Relaxed structures: CoSi2

Films of CoSi2 with (110) faces were cut to different thicknesses. Each has the bulk's composition, and bare surfaces. The in-plane lattice was held at the bulk's, and all atoms relaxed.

The (110) surface of CoSi2 (Fm-3m), 3.8 Å film, relaxed in PBEsol:
6
Lattice="3.7562 0 0 0 5.3121 0 0 0 14.8781" pbc="T T F"
Co 1.878 2.656 6.431
Si 0 1.292 6.587
Si 0 4.021 6.587
Si 1.878 1.364 8.291
Si 1.878 3.948 8.291
Co 0 0 8.447

The (110) surface of CoSi2 (Fm-3m), 3.8 Å film, relaxed in r2SCAN:
6
Lattice="3.7582 0 0 0 5.3148 0 0 0 14.8781" pbc="T T F"
Co 1.879 2.657 6.424
Si 0 1.282 6.592
Si 0 4.033 6.592
Si 1.879 1.376 8.286
Si 1.879 3.939 8.286
Co 0 0 8.454

The (110) surface of CoSi2 (Fm-3m), 5.6 Å film, relaxed in PBEsol:
9
Lattice="3.7562 0 0 0 5.3121 0 0 0 16.7562" pbc="T T F"
Si 0 1.324 6.544
Co 1.878 2.656 6.494
Si 0 3.988 6.544
Co 0 0 8.378
Si 1.878 1.349 8.378
Si 1.878 3.963 8.378
Si 0 1.324 10.213
Si 0 3.988 10.213
Co 1.878 2.656 10.263

The (110) surface of CoSi2 (Fm-3m), 5.6 Å film, relaxed in r2SCAN:
9
Lattice="3.7582 0 0 0 5.3148 0 0 0 16.7562" pbc="T T F"
Si 0 1.321 6.548
Co 1.879 2.657 6.491
Si 0 3.994 6.548
Co 0 0 8.378
Si 1.879 1.352 8.378
Si 1.879 3.962 8.378
Si 0 1.321 10.208
Si 0 3.994 10.208
Co 1.879 2.657 10.266

The (110) surface of CoSi2 (Fm-3m), 7.5 Å film, relaxed in PBEsol:
12
Lattice="3.7562 0 0 0 5.3121 0 0 0 18.6344" pbc="T T F"
Co 1.878 2.656 6.472
Si 0 1.328 6.551
Si 0 3.985 6.551
Si 1.878 1.339 8.344
Si 1.878 3.973 8.344
Co 0 0 8.408
Co 1.878 2.656 10.226
Si 0 1.317 10.291
Si 0 3.995 10.291
Si 1.878 1.329 12.083
Si 1.878 3.984 12.083
Co 0 0 12.162

The (110) surface of CoSi2 (Fm-3m), 7.5 Å film, relaxed in r2SCAN:
12
Lattice="3.7582 0 0 0 5.3148 0 0 0 18.6344" pbc="T T F"
Co 1.879 2.657 6.465
Si 0 1.327 6.557
Si 0 3.988 6.557
Si 1.879 1.342 8.339
Si 1.879 3.973 8.339
Co 0 0 8.41
Co 1.879 2.657 10.225
Si 0 1.315 10.295
Si 0 3.999 10.295
Si 1.879 1.33 12.078
Si 1.879 3.985 12.078
Co 0 0 12.169

The (110) surface of CoSi2 (Fm-3m), 9.4 Å film, relaxed in PBEsol:
15
Lattice="3.7562 0 0 0 5.3121 0 0 0 20.5125" pbc="T T F"
Co 1.878 2.656 6.498
Si 0 1.342 6.558
Si 0 3.97 6.558
Co 0 0 8.402
Si 1.878 1.335 8.365
Si 1.878 3.977 8.365
Si 0 1.346 10.256
Co 1.878 2.656 10.256
Si 0 3.966 10.256
Co 0 0 12.111
Si 1.878 1.335 12.147
Si 1.878 3.977 12.147
Si 0 1.342 13.954
Co 1.878 2.656 14.014
Si 0 3.97 13.954

The (110) surface of CoSi2 (Fm-3m), 9.4 Å film, relaxed in r2SCAN:
15
Lattice="3.7582 0 0 0 5.3148 0 0 0 20.5125" pbc="T T F"
Co 1.879 2.657 6.499
Si 0 1.351 6.57
Si 0 3.963 6.57
Co 0 0 8.395
Si 1.879 1.336 8.367
Si 1.879 3.979 8.367
Si 0 1.346 10.256
Co 1.879 2.657 10.256
Si 0 3.969 10.256
Co 0 0 12.117
Si 1.879 1.336 12.145
Si 1.879 3.979 12.145
Si 0 1.351 13.943
Si 0 3.963 13.943
Co 1.879 2.657 14.013
